Crystal record: Ba2UMnS4O2 (I4/mmm)

Ba2UMnS4O2 was derived from Ba2UMnO6 (Fm-3m) by replacing 66.7% of the O by S in an ordered pattern.

PBEsol: plane-wave DFT (our DFT code), gave the structure
HSE06: hybrid DFT (VASP), at the PBEsol geometry

Computing times, on virtual CPUs of a shared AMD EPYC server
Method | k-points | One run
PBEsol (our DFT code) | 5×5×5 | 41 s on 1 CPU
r2SCAN (VASP) | 5×5×5 | not given
r2SCANh (VASP) | 3×3×3 | not given
HSE06 (VASP) | 3×3×3 | not given
One run is the wall time to compute the 10-atom cell from scratch, at fixed geometry with those k-points, plus any analysis of its bands, orbitals and charges, which differs between methods. Semilocal runs correct the energies, forces and stresses of r2SCANh (VASP) and HSE06 (VASP) for a coarse k-mesh, and a single run's time leaves them out.

The cell's proportions changed by 23% as it relaxed. The formation energy's elemental references include antiferromagnetic fcc Mn and the S8 molecule. In compounds of U, Np and Pu the orbital moment opposes the spin and is usually the larger, so a spin moment doesn't compare with a measured moment. Spin-orbit coupling is strong in a 5f shell, and a method leaves it out unless its name or settings say otherwise. Spin-orbit coupling splits 5f bands by about 1 eV, so the gaps, masses and densities of states of a method without it are rough. PBEsol: Without a Hubbard U, the 5f levels lie too near the Fermi level, and PBEsol's volumes for magnetic 5f compounds are typically 4 to 5% below the measured ones. HSE06: A partly filled 5f shell can settle in one of several states, which need not be the lowest, nor the same in every cell. The HSE06 k-mesh is coarse, which can put its gap about 0.1 eV off. Bulk Ba2UMnS4O2 was computed with parallel spins. At its relaxed geometry under PBEsol, the lower of two antiparallel starts ends within 15 meV per magnetic atom, so the true order is left open.

The crystal is tetragonal (I4/mmm). Its primitive cell in extended XYZ format, in Å:
10
Lattice="0 5.0712 5.0712 4.1322 0 5.0712 4.1322 5.0712 0" pbc="T T T"
S 4.132 5.071 7.507
S 4.132 7.507 5.071
S 4.132 2.635 5.071
S 4.132 5.071 2.635
O 1.883 5.071 5.071
O 6.381 5.071 5.071
Mn 4.132 5.071 5.071
Ba 6.198 7.607 7.607
Ba 2.066 2.536 2.536
U 0 0 0

Method | Band gap (eV) | Formation energy (eV/atom) | Spin moment per atom (μB) | Volume per atom (Å³)
PBEsol | 0.22 | −2.001 | 0.50 | 21.25
HSE06 | 1.62 | n/a | 0.50 | n/a

The PBEsol gap is so narrow that the bands may be crossed or inverted. The machine-learned potential PET-OMat-S disagrees on the volume per atom, giving 22.92 Å³.

At 0 K, PBEsol finds it unstable, with imaginary vibration at the zone centre (down to 38i cm⁻¹).